Relaxed structures: Fe6GaSn

Shear strain was applied to Fe6GaSn between [100] and [001]. The strain is the decrease of the right angle between them, in hundredths of a radian. Only the atoms relaxed in the strained cells.

Fe6GaSn (P4/mmm), +0.75% shear strain between [100] and [001], spin-polarized, relaxed in PBEsol (VASP):
{"group": "P2/m", "cell": {"a": 3.701, "b": 3.701, "c": 7.229, "beta": 90.43}, "sites": [["Fe", "1e", 0.5, 0.5, 0], ["Fe", "1h", 0.5, 0.5, 0.5], ["Fe", "2m", 0.5, 0, 0.2378], ["Fe", "2n", 0.0008, 0.5, 0.2378], ["Ga", "1a", 0, 0, 0], ["Sn", "1c", 0, 0, 0.5]]}

Fe6GaSn (P4/mmm), +1.5% shear strain between [100] and [001], spin-polarized, relaxed in PBEsol (VASP):
{"group": "P2/m", "cell": {"a": 3.701, "b": 3.701, "c": 7.23, "beta": 90.86}, "sites": [["Fe", "1e", 0.5, 0.5, 0], ["Fe", "1h", 0.5, 0.5, 0.5], ["Fe", "2m", 0.5, 0, 0.2378], ["Fe", "2n", 0.0017, 0.5, 0.2377], ["Ga", "1a", 0, 0, 0], ["Sn", "1c", 0, 0, 0.5]]}

Fe6GaSn (P4/mmm), +2.25% shear strain between [100] and [001], spin-polarized, relaxed in PBEsol (VASP):
{"group": "P2/m", "cell": {"a": 3.702, "b": 3.701, "c": 7.23, "beta": 91.29}, "sites": [["Fe", "1e", 0.5, 0.5, 0], ["Fe", "1h", 0.5, 0.5, 0.5], ["Fe", "2m", 0.5, 0, 0.2377], ["Fe", "2n", 0.0027, 0.5, 0.2377], ["Ga", "1a", 0, 0, 0], ["Sn", "1c", 0, 0, 0.5]]}
